Relaxed structures: ZnBi2O4

Films of ZnBi2O4 with (010) faces were cut to different thicknesses. Each has the bulk's composition, and bare surfaces. Indices refer to the conventional cell of the ordered crystal (C2/m). The in-plane lattice was held at the bulk's, and all atoms relaxed.

ZnBi2O4 (C2/m), relaxed in HSE06:
{"group": "C2/m", "cell": {"a": 10.389, "b": 3.414, "c": 6.692, "beta": 115.93}, "sites": [["Bi", "4i", 0.2059, 0, 0.2315], ["O", "4i", 0.1252, 0.5, 0.444], ["O", "4i", 0.1697, 0, 0.7981], ["Zn", "2c", 0, 0, 0.5]]}

ZnBi2O4 (C2/m), relaxed in PBEsol:
{"group": "C2/m", "cell": {"a": 10.296, "b": 3.417, "c": 6.564, "beta": 116.09}, "sites": [["Bi", "4i", 0.2003, 0, 0.2254], ["O", "4i", 0.1232, 0.5, 0.4384], ["O", "4i", 0.1686, 0, 0.8018], ["Zn", "2c", 0, 0, 0.5]]}

ZnBi2O4 (C2/m), relaxed in r2SCAN+rVV10:
{"group": "C2/m", "cell": {"a": 10.23, "b": 3.401, "c": 6.598, "beta": 116.25}, "sites": [["Bi", "4i", 0.1994, 0, 0.2242], ["O", "4i", 0.1238, 0.5, 0.4421], ["O", "4i", 0.17, 0, 0.8026], ["Zn", "2c", 0, 0, 0.5]]}

The (010) surface of ZnBi2O4 (C2/m), 3.4 Å film, relaxed in HSE06:
14
Lattice="9.5848 -0.053 0 -1.4642 6.5299 0 0 0 14.7085" pbc="T T F"
O 7.527 1.754 6.2
O 0.594 4.723 6.2
Zn -0.732 3.265 6.69
Bi 5.887 2.948 6.988
Bi 2.233 3.529 6.988
O 3.325 1.008 7.28
O 4.795 5.469 7.28
O 0.735 2.231 7.429
O 7.386 4.246 7.429
Bi 7.758 0.237 7.721
Bi 0.363 6.24 7.721
Zn 4.792 -0.026 8.018
O 6.119 1.431 8.509
O 2.002 5.046 8.509

The (010) surface of ZnBi2O4 (C2/m), 3.4 Å film, relaxed in PBEsol:
14
Lattice="9.468 0.0001 0 -1.4107 6.4105 0 0 0 14.7085" pbc="T T F"
O 7.451 1.756 6.164
O 0.607 4.655 6.164
Zn -0.705 3.205 6.622
Bi 5.786 2.956 6.99
Bi 2.271 3.455 6.99
O 3.302 1.077 7.34
O 4.755 5.333 7.34
O 0.726 2.128 7.368
O 7.331 4.283 7.368
Bi 7.711 0.249 7.718
Bi 0.347 6.161 7.718
Zn 4.734 0 8.087
O 6.046 1.45 8.545
O 2.011 4.961 8.545

The (010) surface of ZnBi2O4 (C2/m), 3.4 Å film, relaxed in r2SCAN:
14
Lattice="9.5079 -0.0484 0 -1.4495 6.497 0 0 0 14.7085" pbc="T T F"
O 7.481 1.74 6.19
O 0.578 4.708 6.19
Zn -0.725 3.249 6.67
Bi 5.817 2.943 6.974
Bi 2.242 3.506 6.974
O 3.304 1.029 7.3
O 4.754 5.42 7.3
O 0.725 2.196 7.408
O 7.334 4.253 7.408
Bi 7.72 0.233 7.734
Bi 0.338 6.215 7.734
Zn 4.754 -0.024 8.039
O 6.057 1.435 8.519
O 2.002 5.013 8.519

The (010) surface of ZnBi2O4 (C2/m), 3.4 Å film, relaxed in r2SCAN+rVV10:
14
Lattice="9.4075 -0.0368 0 -1.4266 6.4417 0 0 0 14.7085" pbc="T T F"
O 7.395 1.717 6.174
O 0.586 4.688 6.174
Zn -0.713 3.221 6.615
Bi 5.74 2.929 6.972
Bi 2.241 3.476 6.972
O 3.276 1.043 7.333
O 4.705 5.362 7.333
O 0.715 2.159 7.376
O 7.266 4.246 7.376
Bi 7.658 0.237 7.736
Bi 0.323 6.168 7.736
Zn 4.704 -0.018 8.093
O 6.003 1.449 8.534
O 1.978 4.956 8.534

The (010) surface of ZnBi2O4 (C2/m), 5.1 Å film, relaxed in HSE06:
21
Lattice="9.5848 -0.053 0 -1.4642 6.5299 0 0 0 16.417" pbc="T T F"
Bi 6.135 3.225 6.589
Bi 1.985 3.252 6.589
O 3.099 0.496 6.687
O 5.022 5.981 6.687
Zn 4.792 -0.026 6.764
O 7.826 2.133 6.778
O 0.295 4.344 6.778
Bi 7.752 0.223 8.208
O 1.191 2.114 8.208
O 5.29 2.15 8.208
Zn -0.732 3.265 8.208
O 2.831 4.327 8.208
O 6.929 4.362 8.208
Bi 0.368 6.254 8.208
O 7.826 2.133 9.639
O 0.295 4.344 9.639
Zn 4.792 -0.026 9.653
O 3.099 0.496 9.73
O 5.022 5.981 9.73
Bi 6.135 3.225 9.828
Bi 1.985 3.252 9.828

The (010) surface of ZnBi2O4 (C2/m), 5.1 Å film, relaxed in PBEsol:
21
Lattice="9.468 0.0001 0 -1.4107 6.4105 0 0 0 16.417" pbc="T T F"
Bi 2.044 3.169 6.577
Bi 6.013 3.241 6.577
O 3.06 0.591 6.667
O 4.997 5.82 6.667
Zn 4.734 0 6.783
O 7.741 2.138 6.75
O 0.316 4.273 6.75
Bi 7.665 0.289 8.208
O 1.158 2.069 8.208
O 5.191 2.107 8.208
Zn -0.705 3.205 8.208
O 2.866 4.304 8.208
O 6.899 4.342 8.208
Bi 0.392 6.122 8.208
Zn 4.734 0 9.634
O 3.06 0.591 9.75
O 7.741 2.138 9.667
O 0.316 4.273 9.667
O 4.997 5.82 9.75
Bi 2.044 3.169 9.84
Bi 6.013 3.241 9.84

The (010) surface of ZnBi2O4 (C2/m), 5.1 Å film, relaxed in r2SCAN:
21
Lattice="9.5079 -0.0484 0 -1.4495 6.497 0 0 0 16.417" pbc="T T F"
Bi 6.062 3.184 6.575
Bi 1.996 3.265 6.575
O 3.073 0.537 6.675
O 4.985 5.911 6.675
Zn 4.754 -0.024 6.792
O 7.782 2.111 6.769
O 0.277 4.338 6.769
Bi 7.708 0.204 8.208
O 1.187 2.129 8.208
O 5.231 2.077 8.208
Zn -0.725 3.249 8.208
O 6.871 4.32 8.208
O 2.827 4.371 8.208
Bi 0.35 6.245 8.208
Zn 4.754 -0.024 9.624
O 7.782 2.111 9.648
O 0.277 4.338 9.648
O 3.073 0.537 9.742
O 4.985 5.911 9.742
Bi 6.062 3.184 9.842
Bi 1.996 3.265 9.842

The (010) surface of ZnBi2O4 (C2/m), 5.1 Å film, relaxed in r2SCAN+rVV10:
21
Lattice="9.4075 -0.0368 0 -1.4266 6.4417 0 0 0 16.417" pbc="T T F"
Bi 2.004 3.232 6.573
Bi 5.977 3.173 6.573
O 3.03 0.57 6.675
O 4.951 5.835 6.675
Zn 4.704 -0.018 6.795
O 7.699 2.094 6.763
O 0.282 4.31 6.763
Bi 7.644 0.213 8.208
O 1.173 2.12 8.208
O 5.16 2.052 8.208
Zn -0.713 3.221 8.208
O 6.808 4.285 8.208
O 2.821 4.353 8.208
Bi 0.337 6.192 8.208
Zn 4.704 -0.018 9.622
O 3.03 0.57 9.742
O 7.699 2.094 9.654
O 0.282 4.31 9.654
O 4.951 5.835 9.742
Bi 2.004 3.232 9.844
Bi 5.977 3.173 9.844

The (010) surface of ZnBi2O4 (C2/m), 6.8 Å film, relaxed in HSE06:
28
Lattice="9.5848 -0.053 0 -1.4642 6.5299 0 0 0 18.1254" pbc="T T F"
O 3.172 0.931 6.572
O 8.003 1.927 6.64
O 0.118 4.55 6.64
O 4.949 5.546 6.572
Bi 6.173 2.864 6.671
Bi 1.947 3.613 6.671
Zn 4.792 -0.026 6.873
Bi 7.633 0.01 7.891
Bi 0.488 6.466 7.891
Zn -0.732 3.265 7.974
O 5.781 1.296 8.071
O 2.34 5.181 8.071
O 1.12 2.529 8.25
O 7.001 3.948 8.25
O 2.941 0.709 9.876
O 5.18 5.767 9.876
O 7.864 1.89 10.055
O 0.256 4.587 10.055
Zn 4.792 -0.026 10.152
Bi 6.012 3.175 10.234
Bi 2.108 3.302 10.234
Zn -0.732 3.265 11.252
Bi 7.472 0.321 11.454
O 5.642 1.259 11.485
O 2.478 5.218 11.485
Bi 0.649 6.156 11.454
O 0.888 2.307 11.554
O 7.232 4.17 11.554

The (010) surface of ZnBi2O4 (C2/m), 6.8 Å film, relaxed in PBEsol:
28
Lattice="9.468 0.0001 0 -1.4107 6.4105 0 0 0 18.1254" pbc="T T F"
O 3.141 0.993 6.619
O 7.893 1.938 6.602
O 0.165 4.473 6.602
O 4.917 5.418 6.619
Bi 6.034 2.884 6.66
Bi 2.023 3.527 6.66
Zn 4.734 0 6.938
Bi 7.582 0.06 7.935
Zn -0.705 3.205 7.929
Bi 0.476 6.35 7.935
O 5.679 1.334 8.142
O 2.379 5.077 8.142
O 1.117 2.444 8.235
O 6.94 3.966 8.235
O 2.911 0.761 9.89
O 5.146 5.65 9.89
O 7.818 1.872 9.983
O 0.239 4.539 9.983
Zn 4.734 0 10.197
Bi 5.915 3.145 10.19
Bi 2.142 3.266 10.19
Zn -0.705 3.205 11.187
Bi 7.463 0.322 11.466
O 5.604 1.267 11.524
O 0.888 2.212 11.506
O 7.169 4.198 11.506
O 2.453 5.143 11.524
Bi 0.594 6.089 11.466

The (010) surface of ZnBi2O4 (C2/m), 6.8 Å film, relaxed in r2SCAN:
28
Lattice="9.5079 -0.0484 0 -1.4495 6.497 0 0 0 18.1254" pbc="T T F"
O 3.149 0.947 6.583
O 4.91 5.502 6.583
O 7.959 1.926 6.665
Bi 6.107 2.845 6.668
Bi 1.951 3.604 6.668
O 0.1 4.523 6.665
Zn 4.754 -0.024 6.883
Bi 7.611 -0.001 7.908
Bi 0.448 6.45 7.908
Zn -0.725 3.249 8.047
O 5.713 1.285 8.113
O 2.345 5.164 8.113
O 1.123 2.495 8.251
O 6.936 3.954 8.251
O 2.906 0.73 9.875
O 5.152 5.719 9.875
O 7.824 1.891 10.013
O 0.235 4.557 10.013
Zn 4.754 -0.024 10.078
Bi 5.926 3.177 10.218
Bi 2.132 3.272 10.218
Zn -0.725 3.249 11.243
Bi 7.43 0.331 11.457
O 5.579 1.25 11.461
O 0.88 2.278 11.543
O 7.178 4.171 11.543
O 2.48 5.199 11.461
Bi 0.628 6.118 11.457

The (010) surface of ZnBi2O4 (C2/m), 6.8 Å film, relaxed in r2SCAN+rVV10:
28
Lattice="9.4075 -0.0368 0 -1.4266 6.4417 0 0 0 18.1254" pbc="T T F"
O 3.104 0.958 6.591
O 4.877 5.447 6.591
O 7.88 1.924 6.672
Bi 6.026 2.837 6.671
Bi 1.955 3.567 6.671
O 0.101 4.481 6.672
Zn 4.704 -0.018 6.886
Bi 7.556 0.007 7.92
Bi 0.425 6.398 7.92
O 5.641 1.281 8.136
Zn -0.713 3.221 8.085
O 2.34 5.124 8.136
O 1.127 2.462 8.256
O 6.854 3.943 8.256
O 2.863 0.74 9.869
O 5.118 5.665 9.869
Zn 4.704 -0.018 10.041
O 7.757 1.884 9.99
O 0.224 4.52 9.99
Bi 2.139 3.246 10.206
Bi 5.842 3.159 10.206
Zn -0.713 3.221 11.239
Bi 7.372 0.328 11.454
O 5.518 1.242 11.453
O 0.887 2.245 11.535
O 7.094 4.16 11.535
O 2.463 5.163 11.453
Bi 0.609 6.077 11.454

The (010) surface of ZnBi2O4 (C2/m), 8.5 Å film, relaxed in HSE06:
35
Lattice="9.5848 -0.053 0 -1.4642 6.5299 0 0 0 19.8339" pbc="T T F"
Bi 6.39 2.918 6.529
Bi 1.73 3.559 6.529
O 3.122 0.768 6.553
O 4.999 5.709 6.553
Zn 4.792 -0.026 6.802
O 8.16 1.969 6.788
O -0.039 4.507 6.788
Bi 7.628 0.054 8.011
O 5.76 1.45 7.997
O 2.361 5.027 7.997
Bi 0.493 6.423 8.011
O 1.236 2.365 8.169
O 6.885 4.112 8.169
Zn -0.732 3.265 8.371
Zn 4.792 -0.026 9.917
O 3.087 0.606 9.917
O 7.869 2.193 9.917
Bi 5.985 3.066 9.917
Bi 2.136 3.411 9.917
O 0.252 4.284 9.917
O 5.034 5.871 9.917
Zn -0.732 3.265 11.463
O 1.236 2.365 11.665
O 6.885 4.112 11.665
Bi 7.628 0.054 11.823
O 5.76 1.45 11.837
O 2.361 5.027 11.837
Bi 0.493 6.423 11.823
Zn 4.792 -0.026 13.032
O 8.16 1.969 13.046
O -0.039 4.507 13.046
O 3.122 0.768 13.281
Bi 6.39 2.918 13.305
Bi 1.73 3.559 13.305
O 4.999 5.709 13.281

The (010) surface of ZnBi2O4 (C2/m), 8.5 Å film, relaxed in PBEsol:
35
Lattice="9.468 0.0001 0 -1.4107 6.4105 0 0 0 19.8339" pbc="T T F"
Bi 6.252 2.97 6.524
Bi 1.805 3.44 6.524
O 3.079 0.824 6.577
O 4.978 5.586 6.577
O 8.046 1.997 6.737
O 0.011 4.414 6.737
Zn 4.734 0 6.826
Bi 7.575 0.13 8.03
O 5.645 1.48 8.035
O 2.412 4.931 8.035
Bi 0.482 6.28 8.03
O 1.184 2.284 8.179
O 6.873 4.127 8.179
Zn -0.705 3.205 8.353
Zn 4.734 0 9.917
O 3.037 0.653 9.917
O 7.797 2.16 9.917
Bi 5.885 3.081 9.917
Bi 2.172 3.33 9.917
O 0.261 4.251 9.917
O 5.02 5.758 9.917
Zn -0.705 3.205 11.481
O 1.184 2.284 11.655
O 6.873 4.127 11.655
Bi 7.575 0.13 11.803
O 5.645 1.48 11.799
O 2.412 4.931 11.799
Bi 0.482 6.28 11.803
Zn 4.734 0 13.008
O 8.046 1.997 13.096
O 0.011 4.414 13.096
O 3.079 0.824 13.257
Bi 6.252 2.97 13.31
Bi 1.805 3.44 13.31
O 4.978 5.586 13.257

The (010) surface of ZnBi2O4 (C2/m), 8.5 Å film, relaxed in r2SCAN:
35
Lattice="9.5079 -0.0484 0 -1.4495 6.497 0 0 0 19.8339" pbc="T T F"
Bi 6.314 2.903 6.519
Bi 1.745 3.546 6.519
O 3.097 0.792 6.564
O 4.961 5.657 6.564
Zn 4.754 -0.024 6.819
O 8.101 1.957 6.776
O -0.043 4.491 6.776
Bi 7.601 0.043 8.024
O 5.694 1.434 8.024
O 2.364 5.014 8.024
Bi 0.458 6.406 8.024
O 1.211 2.35 8.165
O 6.848 4.098 8.165
Zn -0.725 3.249 8.37
Zn 4.754 -0.024 9.917
O 3.06 0.642 9.917
O 7.814 2.166 9.917
Bi 5.907 3.046 9.917
Bi 2.152 3.402 9.917
O 0.244 4.282 9.917
O 4.999 5.807 9.917
Zn -0.725 3.249 11.464
O 1.211 2.35 11.669
O 6.848 4.098 11.669
Bi 7.601 0.043 11.81
O 5.694 1.434 11.81
O 2.364 5.014 11.81
Bi 0.458 6.406 11.81
Zn 4.754 -0.024 13.015
O 8.101 1.957 13.058
O -0.043 4.491 13.058
O 3.097 0.792 13.27
Bi 6.314 2.903 13.315
Bi 1.745 3.546 13.315
O 4.961 5.657 13.27

The (010) surface of ZnBi2O4 (C2/m), 8.5 Å film, relaxed in r2SCAN+rVV10:
35
Lattice="9.4075 -0.0368 0 -1.4266 6.4417 0 0 0 19.8339" pbc="T T F"
Bi 6.223 2.901 6.525
Bi 1.758 3.504 6.525
O 3.051 0.812 6.58
O 4.93 5.593 6.58
Zn 4.704 -0.018 6.829
O 8.012 1.951 6.767
O -0.031 4.454 6.767
Bi 7.544 0.057 8.037
O 5.622 1.427 8.042
O 2.359 4.977 8.042
Bi 0.437 6.348 8.037
O 1.194 2.328 8.175
O 6.787 4.076 8.175
Zn -0.713 3.221 8.374
Zn 4.704 -0.018 9.917
O 3.014 0.663 9.917
O 7.733 2.138 9.917
Bi 5.824 3.037 9.917
Bi 2.157 3.368 9.917
O 0.248 4.267 9.917
O 4.967 5.742 9.917
Zn -0.713 3.221 11.46
O 1.194 2.328 11.658
O 6.787 4.076 11.658
Bi 7.544 0.057 11.797
O 5.622 1.427 11.792
O 2.359 4.977 11.792
Bi 0.437 6.348 11.797
Zn 4.704 -0.018 13.005
O 8.012 1.951 13.067
O -0.031 4.454 13.067
O 3.051 0.812 13.254
Bi 6.223 2.901 13.309
Bi 1.758 3.504 13.309
O 4.93 5.593 13.254
